Relaxed structures: W3MoO12

Biaxial strain was applied to W3MoO12 in the (010) plane. Positive strain is tensile. Indices refer to the conventional cell of the ordered crystal (Pmm2). On the tetragonal axes of the simpler crystal in which Mo and W aren't told apart, (010) is of the type {100}. The atoms and the rest of the lattice relaxed, so that the only stress is the imposed one.

W3MoO12 (Pmm2), relaxed in r2SCAN (VASP):
{"group": "Pmm2", "cell": {"a": 5.311, "b": 10.625, "c": 3.979}, "sites": [["Mo", "1a", 0, 0, 0.0763], ["O", "1a", 0, 0, 0.5056], ["O", "1b", 0, 0.5, 0.5083], ["O", "2h", 0.5, 0.249, 0.4903], ["O", "4i", 0.2492, 0.1243, 0.0004], ["O", "4i", 0.2501, 0.3747, 0.9994], ["W", "1b", 0, 0.5, 0.0674], ["W", "2h", 0.5, 0.2492, 0.9313]]}

W3MoO12 (Pmm2), -1% biaxial strain in the (010) plane, relaxed in r2SCAN (VASP):
{"group": "Pmm2", "cell": {"a": 5.258, "b": 10.713, "c": 3.939}, "sites": [["Mo", "1a", 0, 0, 0.075], ["O", "1a", 0, 0, 0.509], ["O", "1b", 0, 0.5, 0.5111], ["O", "2h", 0.5, 0.249, 0.4873], ["O", "4i", 0.2491, 0.1242, 0.0003], ["O", "4i", 0.2501, 0.3747, 0.9993], ["W", "1b", 0, 0.5, 0.065], ["W", "2h", 0.5, 0.2492, 0.9335]]}

W3MoO12 (Pmm2), -1% biaxial strain in the (010) plane, relaxed in PBEsol (VASP):
{"group": "Pmm2", "cell": {"a": 5.267, "b": 10.737, "c": 3.897}, "sites": [["Mo", "1a", 0, 0, 0.0701], ["O", "1a", 0, 0, 0.5116], ["O", "1b", 0, 0.5, 0.5124], ["O", "2h", 0.5, 0.2488, 0.4853], ["O", "4i", 0.2489, 0.1241, 0.0003], ["O", "4i", 0.2501, 0.3746, 0.999], ["W", "1b", 0, 0.5, 0.0576], ["W", "2h", 0.5, 0.249, 0.9402]]}

W3MoO12 (Pmm2), -0.5% biaxial strain in the (010) plane, relaxed in r2SCAN (VASP):
{"group": "Pmm2", "cell": {"a": 5.284, "b": 10.668, "c": 3.959}, "sites": [["Mo", "1a", 0, 0, 0.0758], ["O", "1a", 0, 0, 0.5074], ["O", "1b", 0, 0.5, 0.5097], ["O", "2h", 0.5, 0.249, 0.4888], ["O", "4i", 0.2491, 0.1243, 0.0003], ["O", "4i", 0.2501, 0.3747, 0.9993], ["W", "1b", 0, 0.5, 0.0662], ["W", "2h", 0.5, 0.2492, 0.9324]]}

W3MoO12 (Pmm2), -0.5% biaxial strain in the (010) plane, relaxed in PBEsol (VASP):
{"group": "Pmm2", "cell": {"a": 5.293, "b": 10.691, "c": 3.917}, "sites": [["Mo", "1a", 0, 0, 0.0711], ["O", "1a", 0, 0, 0.5101], ["O", "1b", 0, 0.5, 0.5115], ["O", "2h", 0.5, 0.2489, 0.4865], ["O", "4i", 0.2489, 0.1241, 0.0004], ["O", "4i", 0.2501, 0.3746, 0.9991], ["W", "1b", 0, 0.5, 0.0592], ["W", "2h", 0.5, 0.249, 0.9388]]}

W3MoO12 (Pmm2), +0.5% biaxial strain in the (010) plane, relaxed in r2SCAN (VASP):
{"group": "Pmm2", "cell": {"a": 5.337, "b": 10.583, "c": 3.999}, "sites": [["Mo", "1a", 0, 0, 0.0768], ["O", "1a", 0, 0, 0.5038], ["O", "1b", 0, 0.5, 0.5067], ["O", "2h", 0.5, 0.2491, 0.492], ["O", "4i", 0.2492, 0.1243, 0.0004], ["O", "4i", 0.2501, 0.3747, 0.9994], ["W", "1b", 0, 0.5, 0.0684], ["W", "2h", 0.5, 0.2492, 0.9304]]}

W3MoO12 (Pmm2), +0.5% biaxial strain in the (010) plane, relaxed in PBEsol (VASP):
{"group": "Pmm2", "cell": {"a": 5.346, "b": 10.6, "c": 3.956}, "sites": [["Mo", "1a", 0, 0, 0.0726], ["O", "1a", 0, 0, 0.5068], ["O", "1b", 0, 0.5, 0.509], ["O", "2h", 0.5, 0.2489, 0.4893], ["O", "4i", 0.249, 0.1242, 0.0005], ["O", "4i", 0.2501, 0.3746, 0.9992], ["W", "1b", 0, 0.5, 0.0622], ["W", "2h", 0.5, 0.2491, 0.936]]}

W3MoO12 (Pmm2), +1% biaxial strain in the (010) plane, relaxed in r2SCAN (VASP):
{"group": "Pmm2", "cell": {"a": 5.364, "b": 10.542, "c": 4.019}, "sites": [["Mo", "1a", 0, 0, 0.0772], ["O", "1a", 0, 0, 0.502], ["O", "1b", 0, 0.5, 0.505], ["O", "2h", 0.5, 0.2491, 0.4937], ["O", "4i", 0.2492, 0.1244, 0.0005], ["O", "4i", 0.2501, 0.3747, 0.9995], ["W", "1b", 0, 0.5, 0.0693], ["W", "2h", 0.5, 0.2493, 0.9296]]}

W3MoO12 (Pmm2), +1% biaxial strain in the (010) plane, relaxed in PBEsol (VASP):
{"group": "Pmm2", "cell": {"a": 5.373, "b": 10.557, "c": 3.976}, "sites": [["Mo", "1a", 0, 0, 0.0731], ["O", "1a", 0, 0, 0.505], ["O", "1b", 0, 0.5, 0.5076], ["O", "2h", 0.5, 0.2489, 0.4908], ["O", "4i", 0.249, 0.1242, 0.0005], ["O", "4i", 0.2501, 0.3746, 0.9993], ["W", "1b", 0, 0.5, 0.0635], ["W", "2h", 0.5, 0.2491, 0.935]]}

W3MoO12 (Pmm2), +1% biaxial strain in the (010) plane, other dimensions held, relaxed in r2SCAN (VASP):
{"group": "Pmm2", "cell": {"a": 5.364, "b": 10.625, "c": 4.019}, "sites": [["Mo", "1a", 0, 0, 0.075], ["O", "1a", 0, 0, 0.4998], ["O", "1b", 0, 0.5, 0.5034], ["O", "2h", 0.5, 0.2492, 0.4956], ["O", "4i", 0.2493, 0.1244, 0.0004], ["O", "4i", 0.25, 0.3747, 0.9996], ["W", "1b", 0, 0.5, 0.0674], ["W", "2h", 0.5, 0.2493, 0.9317]]}

W3MoO12 (Pmm2), +1% biaxial strain in the (010) plane, other dimensions held, relaxed in PBEsol (VASP):
{"group": "Pmm2", "cell": {"a": 5.373, "b": 10.645, "c": 3.976}, "sites": [["Mo", "1a", 0, 0, 0.0707], ["O", "1a", 0, 0, 0.5027], ["O", "1b", 0, 0.5, 0.5058], ["O", "2h", 0.5, 0.249, 0.4927], ["O", "4i", 0.2491, 0.1243, 0.0004], ["O", "4i", 0.2501, 0.3747, 0.9994], ["W", "1b", 0, 0.5, 0.0613], ["W", "2h", 0.5, 0.2492, 0.9374]]}
